CsRbFe2F8 (P4/nmm)

The starting structure is that of CsVF4 (P2/c), with V replaced by Fe, and the Cs on one of its sites replaced by Rb.

Method
VASP relaxed the atoms and the lattice in PBE+U, with PBE PAW potentials (F, Fe_pv, Rb_sv, Cs_sv), a 520 eV cutoff, Gaussian smearing of 0.05 eV, U = 5.3 eV on Fe d and 4×4×4 k-points along the computed cell's own vectors. r2SCAN was run once at that geometry, with no U, from the same starting spins. The spins are collinear and spin–orbit coupling is left out, so no moment has an orbital part. An atom's moment is the part within a sphere round it, so the atoms' moments needn't add up to the cell's. In a test, such moments on V to Ni lay typically 0.2 to 0.4 μB from measured ordered moments. In a test, a search of spin orders like the one below ended with antiparallel spins for three in four known antiferromagnets, and with parallel ones for seven in eight ferromagnets.

Computing times, on virtual CPUs of a shared Intel Xeon server
Method | k-points | Work | Runs | Total CPU time
PBE+U (VASP) | 4×4×4 | 1 cell of 24 atoms, relaxed | 6 | 5.4 h
r2SCAN (VASP) | 4×4×4 | 1 cell of 24 atoms, fixed geometry | 1 | 2.8 h
A total includes any relaxation, mostly from another method's geometry, and further runs for band edges, spin states, other properties or references, whose cells and meshes can differ.

The PBE+U formation energy is against the pure elements, each relaxed by the same method but with no U on Fe. It includes the fitted corrections of Wang et al. (2021) that the Materials Project uses: −0.462 eV for each F and −2.256 eV for each Fe. In a test on known compounds, such values lay typically 0.05 eV per atom from measured enthalpies, and over 0.18 in one case of ten. It doesn't show whether the crystal is stable against other compounds.

Results
Net spin moment of the 24-atom cell: PBE+U gives 0.00 μB, r2SCAN gives 0.00 μB
Formation energy: PBE+U gives −2.857 eV/atom
Volume: PBE+U gives 16.71 Å³ per atom

In PBE+U the state given has antiparallel spins that cancel, and a gap at the computed k-points. Its spins started with sizes of 5 μB on Fe. The crystal was first relaxed from a start with parallel spins, and two other patterns of signs were then tried at that geometry. The lower lay 66 meV per atom of Fe below the first state, so it was relaxed in its turn and is the one given. The first had parallel spins, with a net moment of 20.00 μB for this cell. An order that wasn't tried may lie lower. The relaxation kept the symmetry of the atoms and their starting spins. Any distortions of under 0.02 Å were then averaged out. The crystal started in the space group P2/c and ended in P4/nmm. That change may belong to this one state at 0 K, and need not be seen in a sample.

Structure
The crystal is tetragonal (P4/nmm). Its 24-atom cell in JSON:
{"lattice_angstrom": [[7.8644, 0.0, -0.0237], [0.0, 6.4838, 0.0], [-7.8407, 0.0, 7.8881]], "species": ["F", "F", "F", "F", "F", "F", "F", "F", "F", "F", "F", "F", "F", "F", "F", "F", "Fe", "Fe", "Fe", "Fe", "Rb", "Rb", "Cs", "Cs"], "fractional": [[0.7465, 0.9396, 0.25], [0.2535, 0.9396, 0.25], [0.2535, 0.0604, 0.75], [0.7465, 0.0604, 0.75], [0.7465, 0.9396, 0.9965], [0.2535, 0.9396, 0.5035], [0.2535, 0.0604, 0.0035], [0.7465, 0.0604, 0.4965], [0.4227, 0.7157, 0.9613], [0.0, 0.7157, 0.5387], [0.0, 0.7157, 0.9613], [0.5773, 0.7157, 0.5387], [0.5773, 0.2843, 0.0387], [0.0, 0.2843, 0.4613], [0.0, 0.2843, 0.0387], [0.4227, 0.2843, 0.4613], [0.5, 0.0, 0.0], [0.0, 0.0, 0.5], [0.0, 0.0, 0.0], [0.5, 0.0, 0.5], [0.0, 0.541, 0.25], [0.0, 0.459, 0.75], [0.5, 0.5, 0.25], [0.5, 0.5, 0.75]]}

Spin moments in μB, in the same order of atoms:
PBE+U: 0.00 0.00 0.00 0.00 0.00 0.00 0.00 0.00 0.11 −0.11 −0.11 0.11 0.11 −0.11 −0.11 0.11 4.40 −4.40 −4.40 4.40 0.00 0.00 0.00 0.00
r2SCAN: 0.00 0.00 0.00 0.00 0.00 0.00 0.00 0.00 0.13 −0.13 −0.13 0.13 0.13 −0.13 −0.13 0.13 4.25 −4.25 −4.25 4.25 0.00 0.00 0.00 0.00